Relaxed structures: NbWTi2Se8

In NbWTi2Se8 at 6 GPa, every Ti atom was replaced by V, Zr, Sn or Ta. Each began in the structure of NbWTi2Se8, and the atoms and the lattice relaxed at 6 GPa within its symmetry.

NbWV2Se8 (P3m1), at 6 GPa, spin-polarized, relaxed in PBE+D3(BJ) (VASP):
{"group": "P3m1", "cell": {"a": 3.254, "c": 23.765}, "sites": [["Nb", "1b", "1/3", "2/3", 0.1273], ["Se", "1b", "1/3", "2/3", 0.3114], ["Se", "1b", "1/3", "2/3", 0.4442], ["Se", "1b", "1/3", "2/3", 0.8016], ["Se", "1b", "1/3", "2/3", 0.943], ["Se", "1c", "2/3", "1/3", 0.0548], ["Se", "1c", "2/3", "1/3", 0.1998], ["Se", "1c", "2/3", "1/3", 0.5562], ["Se", "1c", "2/3", "1/3", 0.6889], ["V", "1b", "1/3", "2/3", 0.6226], ["V", "1c", "2/3", "1/3", 0.3778], ["W", "1c", "2/3", "1/3", 0.8723]]}

NbWZr2Se8 (P3m1), at 6 GPa, relaxed in PBE+D3(BJ) (VASP):
{"group": "P3m1", "cell": {"a": 3.421, "c": 24.017}, "sites": [["Nb", "1b", "1/3", "2/3", 0.1236], ["Se", "1b", "1/3", "2/3", 0.3009], ["Se", "1b", "1/3", "2/3", 0.4456], ["Se", "1b", "1/3", "2/3", 0.8093], ["Se", "1b", "1/3", "2/3", 0.9439], ["Se", "1c", "2/3", "1/3", 0.0543], ["Se", "1c", "2/3", "1/3", 0.1921], ["Se", "1c", "2/3", "1/3", 0.5546], ["Se", "1c", "2/3", "1/3", 0.6994], ["W", "1c", "2/3", "1/3", 0.8766], ["Zr", "1b", "1/3", "2/3", 0.6267], ["Zr", "1c", "2/3", "1/3", 0.3731]]}

NbWSn2Se8 (P3m1), at 6 GPa, relaxed in PBE+D3(BJ) (VASP):
{"group": "P3m1", "cell": {"a": 3.468, "c": 23.484}, "sites": [["Nb", "1b", "1/3", "2/3", 0.1263], ["Se", "1b", "1/3", "2/3", 0.2984], ["Se", "1b", "1/3", "2/3", 0.4519], ["Se", "1b", "1/3", "2/3", 0.8077], ["Se", "1b", "1/3", "2/3", 0.944], ["Se", "1c", "2/3", "1/3", 0.056], ["Se", "1c", "2/3", "1/3", 0.1948], ["Se", "1c", "2/3", "1/3", 0.5469], ["Se", "1c", "2/3", "1/3", 0.6998], ["Sn", "1b", "1/3", "2/3", 0.6248], ["Sn", "1c", "2/3", "1/3", 0.3737], ["W", "1c", "2/3", "1/3", 0.8758]]}
